Tetragonal Ca3Cr2O6 from first principles

The starting structure is that of Sr3Fe2O6 (I4/mmm), with Fe replaced by Cr, and Sr replaced by Ca.

VASP relaxed the atoms and the lattice in PBE+U, with PBE PAW potentials (O, Ca_pv, Cr_pv), a 520 eV cutoff, Gaussian smearing of 0.05 eV, U = 3.7 eV on Cr d and 6×6×1 k-points along the computed cell's own vectors. r2SCAN was run once at that geometry, with no U, from the same starting spins. Its potential for Cr has the 3p shell in the core. The spins are collinear and spin–orbit coupling is left out, so no moment has an orbital part. An atom's moment is the part within a sphere round it, so the atoms' moments needn't add up to the cell's. In a test, such moments on V to Ni lay typically 0.2 to 0.4 μB from measured ordered moments. In a test, a search of spin orders like the one below ended with antiparallel spins for three in four known antiferromagnets, and with parallel ones for seven in eight ferromagnets.

Computing times, on virtual CPUs of a shared server
Method | k-points | Work | Runs | Total CPU time
PBE+U (VASP) | 6×6×1 | 1 cell of 22 atoms, relaxed | 8 | 1.7 h
r2SCAN (VASP) | 6×6×1 | 1 cell of 22 atoms, fixed geometry | 1 | 24 min
A total includes any relaxation, mostly from another method's geometry, and further runs for band edges, spin states, other properties or references, whose cells and meshes can differ.

A machine-learned potential finds that the relaxed structure, once disturbed, distorts and gains about 10 meV per atom or more. The PBE+U formation energy is against the pure elements, each relaxed by the same method but with no U on Cr. It includes the fitted corrections of Wang et al. (2021) that the Materials Project uses: −0.687 eV for each O and −1.999 eV for each Cr. In a test on known compounds, such values lay typically 0.05 eV per atom from measured enthalpies, and over 0.18 in one case of ten. It doesn't show whether the crystal is stable against other compounds.

The crystal is tetragonal (I4/mmm). Its 22-atom cell in JSON:
{"lattice_angstrom": [[0.0, -3.8722, 0.0], [-3.8722, 0.0, 0.0], [0.0, 0.0, -18.8395]], "species": ["O", "O", "O", "O", "O", "O", "O", "O", "O", "O", "O", "O", "Ca", "Ca", "Ca", "Ca", "Ca", "Ca", "Cr", "Cr", "Cr", "Cr"], "fractional": [[0.0, 0.0, 0.2006], [0.5, 0.5, 0.2994], [0.5, 0.0, 0.0829], [0.0, 0.5, 0.0829], [0.0, 0.5, 0.4171], [0.5, 0.0, 0.4171], [0.5, 0.5, 0.7006], [0.0, 0.0, 0.7994], [0.0, 0.5, 0.5829], [0.5, 0.0, 0.5829], [0.5, 0.0, 0.9171], [0.0, 0.5, 0.9171], [0.0, 0.0, 0.3187], [0.5, 0.5, 0.1813], [0.5, 0.5, 0.0], [0.5, 0.5, 0.8187], [0.0, 0.0, 0.6813], [0.0, 0.0, 0.5], [0.0, 0.0, 0.1003], [0.5, 0.5, 0.3997], [0.5, 0.5, 0.6003], [0.0, 0.0, 0.8997]]}

Spin moments in μB, in the same order of atoms:
PBE+U: 0.00 0.00 0.00 0.00 0.00 0.00 0.00 0.00 0.00 0.00 0.00 0.00 −0.01 0.01 0.02 0.01 −0.01 −0.02 2.87 −2.87 −2.87 2.87
r2SCAN: 0.02 −0.02 0.02 0.02 −0.02 −0.02 −0.02 0.02 −0.02 −0.02 0.02 0.02 −0.01 0.01 0.02 0.01 −0.01 −0.02 2.78 −2.78 −2.78 2.78

Net spin moment of the 22-atom cell: PBE+U gives 0.00 μB, r2SCAN gives 0.00 μB
Formation energy: PBE+U gives −2.786 eV/atom
Volume: PBE+U gives 12.84 Å³ per atom

In PBE+U the state given has antiparallel spins that cancel, and a gap at the computed k-points. Its spins started with sizes of 4 μB on Cr. The cell was doubled to hold this order. The crystal was first relaxed from a start with parallel spins, and two other patterns of signs were then tried at that geometry. The lower lay 1 meV per atom of Cr below the first state, so it was relaxed in its turn and is the one given. The first had parallel spins, with a net moment of 12.00 μB for this cell. So small a difference leaves the true order open. The relaxation kept the symmetry of the atoms and their starting spins. Any distortions of under 0.02 Å were then averaged out.